Relaxed structures: In2GaN2As

In In2GaN2As, every In atom was replaced by Al or Sb. Each began in the structure of In2GaN2As, and the atoms and the lattice relaxed within its symmetry.

In2GaN2As (P3m1), relaxed in SCAN (VASP):
{"group": "P3m1", "cell": {"a": 3.676, "c": 9.086}, "sites": [["As", "1b", "1/3", "2/3", 0.7391], ["Ga", "1a", 0, 0, 0.6252], ["In", "1b", "1/3", "2/3", 0.0299], ["In", "1c", "2/3", "1/3", 0.3414], ["N", "1a", 0, 0, 0.4118], ["N", "1c", "2/3", "1/3", 0.1026]]}

In2GaN2As (P3m1), relaxed in MS-B86bl (VASP):
{"group": "P3m1", "cell": {"a": 3.705, "c": 9.152}, "sites": [["As", "1b", "1/3", "2/3", 0.7388], ["Ga", "1a", 0, 0, 0.6252], ["In", "1b", "1/3", "2/3", 0.0298], ["In", "1c", "2/3", "1/3", 0.341], ["N", "1a", 0, 0, 0.413], ["N", "1c", "2/3", "1/3", 0.1021]]}

In2GaN2As (P3m1), relaxed in HSEsol (our DFT code):
{"group": "P3m1", "cell": {"a": 3.644, "c": 8.989}, "sites": [["As", "1b", "1/3", "2/3", 0.7398], ["Ga", "1a", 0, 0, 0.6256], ["In", "1b", "1/3", "2/3", 0.0298], ["In", "1c", "2/3", "1/3", 0.3411], ["N", "1a", 0, 0, 0.4114], ["N", "1c", "2/3", "1/3", 0.1024]]}

In2GaN2As (P3m1), relaxed in LDA (CP2K):
{"group": "P3m1", "cell": {"a": 3.646, "c": 9.043}, "sites": [["As", "1b", "1/3", "2/3", 0.7403], ["Ga", "1a", 0, 0, 0.6252], ["In", "1b", "1/3", "2/3", 0.0302], ["In", "1c", "2/3", "1/3", 0.3404], ["N", "1a", 0, 0, 0.412], ["N", "1c", "2/3", "1/3", 0.1021]]}

Al2GaN2As (P3m1), relaxed in r2SCAN (our DFT code):
{"group": "P3m1", "cell": {"a": 3.328, "c": 8.661}, "sites": [["Al", "1b", "1/3", "2/3", 0.0472], ["Al", "1c", "2/3", "1/3", 0.3288], ["As", "1b", "1/3", "2/3", 0.7627], ["Ga", "1a", 0, 0, 0.6145], ["N", "1a", 0, 0, 0.3889], ["N", "1c", "2/3", "1/3", 0.1079]]}

Al2GaN2As (P3m1), relaxed in SCAN (VASP):
{"group": "P3m1", "cell": {"a": 3.309, "c": 8.689}, "sites": [["Al", "1b", "1/3", "2/3", 0.0479], ["Al", "1c", "2/3", "1/3", 0.3286], ["As", "1b", "1/3", "2/3", 0.7637], ["Ga", "1a", 0, 0, 0.6137], ["N", "1a", 0, 0, 0.3878], ["N", "1c", "2/3", "1/3", 0.1083]]}

Al2GaN2As (P3m1), relaxed in MS-B86bl (VASP):
{"group": "P3m1", "cell": {"a": 3.331, "c": 8.731}, "sites": [["Al", "1b", "1/3", "2/3", 0.0479], ["Al", "1c", "2/3", "1/3", 0.3291], ["As", "1b", "1/3", "2/3", 0.763], ["Ga", "1a", 0, 0, 0.6133], ["N", "1a", 0, 0, 0.3885], ["N", "1c", "2/3", "1/3", 0.1083]]}

Al2GaN2As (P3m1), relaxed in HSE06 (our DFT code):
{"group": "P3m1", "cell": {"a": 3.331, "c": 8.642}, "sites": [["Al", "1b", "1/3", "2/3", 0.0472], ["Al", "1c", "2/3", "1/3", 0.3287], ["As", "1b", "1/3", "2/3", 0.7627], ["Ga", "1a", 0, 0, 0.6148], ["N", "1a", 0, 0, 0.3889], ["N", "1c", "2/3", "1/3", 0.1078]]}

Sb2GaN2As (P3m1), unstable to distortion according to a learned potential, relaxed in PBEsol (our DFT code):
{"group": "P3m1", "cell": {"a": 4.014, "c": 8.015}, "sites": [["As", "1b", "1/3", "2/3", 0.7324], ["Ga", "1a", 0, 0, 0.6288], ["N", "1a", 0, 0, 0.3818], ["N", "1c", "2/3", "1/3", 0.0875], ["Sb", "1b", "1/3", "2/3", 0.0629], ["Sb", "1c", "2/3", "1/3", 0.3565]]}

Sb2GaN2As (P3m1), unstable to distortion according to a learned potential, relaxed in SCAN (VASP):
{"group": "P3m1", "cell": {"a": 4.037, "c": 8.077}, "sites": [["As", "1b", "1/3", "2/3", 0.7319], ["Ga", "1a", 0, 0, 0.6294], ["N", "1a", 0, 0, 0.3843], ["N", "1c", "2/3", "1/3", 0.0885], ["Sb", "1b", "1/3", "2/3", 0.0605], ["Sb", "1c", "2/3", "1/3", 0.3554]]}

Sb2GaN2As (P3m1), unstable to distortion according to a learned potential, relaxed in MS-B86bl (VASP):
{"group": "P3m1", "cell": {"a": 4.048, "c": 8.096}, "sites": [["As", "1b", "1/3", "2/3", 0.7323], ["Ga", "1a", 0, 0, 0.6289], ["N", "1a", 0, 0, 0.3837], ["N", "1c", "2/3", "1/3", 0.0873], ["Sb", "1b", "1/3", "2/3", 0.0623], ["Sb", "1c", "2/3", "1/3", 0.3554]]}

Sb2GaN2As (P3m1), unstable to distortion according to a learned potential, relaxed in HSEsol (our DFT code):
{"group": "P3m1", "cell": {"a": 3.989, "c": 7.916}, "sites": [["As", "1b", "1/3", "2/3", 0.7334], ["Ga", "1a", 0, 0, 0.6284], ["N", "1a", 0, 0, 0.3808], ["N", "1c", "2/3", "1/3", 0.0877], ["Sb", "1b", "1/3", "2/3", 0.0637], ["Sb", "1c", "2/3", "1/3", 0.356]]}

Sb2GaN2As (P3m1), unstable to distortion according to a learned potential, relaxed in HSE06 (our DFT code):
{"group": "P3m1", "cell": {"a": 4.021, "c": 8.005}, "sites": [["As", "1b", "1/3", "2/3", 0.7336], ["Ga", "1a", 0, 0, 0.6278], ["N", "1a", 0, 0, 0.3816], ["N", "1c", "2/3", "1/3", 0.0888], ["Sb", "1b", "1/3", "2/3", 0.0628], ["Sb", "1c", "2/3", "1/3", 0.3553]]}

Sb2GaN2As (P3m1), unstable to distortion according to a learned potential, relaxed in LDA (CP2K):
{"group": "P3m1", "cell": {"a": 4.013, "c": 7.999}, "sites": [["As", "1b", "1/3", "2/3", 0.7313], ["Ga", "1a", 0, 0, 0.6303], ["N", "1a", 0, 0, 0.3841], ["N", "1c", "2/3", "1/3", 0.0867], ["Sb", "1b", "1/3", "2/3", 0.0606], ["Sb", "1c", "2/3", "1/3", 0.357]]}

Sb2GaN2As (P3m1), held on the lattice of In2GaN2As, relaxed in r2SCAN (our DFT code):
{"group": "P3m1", "cell": {"a": 3.681, "c": 9.08}, "sites": [["As", "1b", "1/3", "2/3", 0.7177], ["Ga", "1a", 0, 0, 0.6129], ["N", "1a", 0, 0, 0.3884], ["N", "1c", "2/3", "1/3", 0.1298], ["Sb", "1b", "1/3", "2/3", 0.0398], ["Sb", "1c", "2/3", "1/3", 0.3614]]}

Sb2GaN2As (P3m1), held on the lattice of In2GaN2As, relaxed in PBEsol (our DFT code):
{"group": "P3m1", "cell": {"a": 3.665, "c": 9.093}, "sites": [["As", "1b", "1/3", "2/3", 0.7206], ["Ga", "1a", 0, 0, 0.6111], ["N", "1a", 0, 0, 0.3888], ["N", "1c", "2/3", "1/3", 0.1291], ["Sb", "1b", "1/3", "2/3", 0.0394], ["Sb", "1c", "2/3", "1/3", 0.361]]}

Sb2GaN2As (P3m1), held on the lattice of In2GaN2As, relaxed in SCAN (VASP):
{"group": "P3m1", "cell": {"a": 3.676, "c": 9.086}, "sites": [["As", "1b", "1/3", "2/3", 0.7192], ["Ga", "1a", 0, 0, 0.6146], ["N", "1a", 0, 0, 0.3903], ["N", "1c", "2/3", "1/3", 0.1282], ["Sb", "1b", "1/3", "2/3", 0.0372], ["Sb", "1c", "2/3", "1/3", 0.3605]]}

Sb2GaN2As (P3m1), held on the lattice of In2GaN2As, relaxed in MS-B86bl (VASP):
{"group": "P3m1", "cell": {"a": 3.705, "c": 9.153}, "sites": [["As", "1b", "1/3", "2/3", 0.7194], ["Ga", "1a", 0, 0, 0.6129], ["N", "1a", 0, 0, 0.3902], ["N", "1c", "2/3", "1/3", 0.1273], ["Sb", "1b", "1/3", "2/3", 0.0395], ["Sb", "1c", "2/3", "1/3", 0.3607]]}

Sb2GaN2As (P3m1), held on the lattice of In2GaN2As, relaxed in HSE06 (our DFT code):
{"group": "P3m1", "cell": {"a": 3.677, "c": 9.061}, "sites": [["As", "1b", "1/3", "2/3", 0.7189], ["Ga", "1a", 0, 0, 0.6113], ["N", "1a", 0, 0, 0.3856], ["N", "1c", "2/3", "1/3", 0.1295], ["Sb", "1b", "1/3", "2/3", 0.0424], ["Sb", "1c", "2/3", "1/3", 0.3624]]}
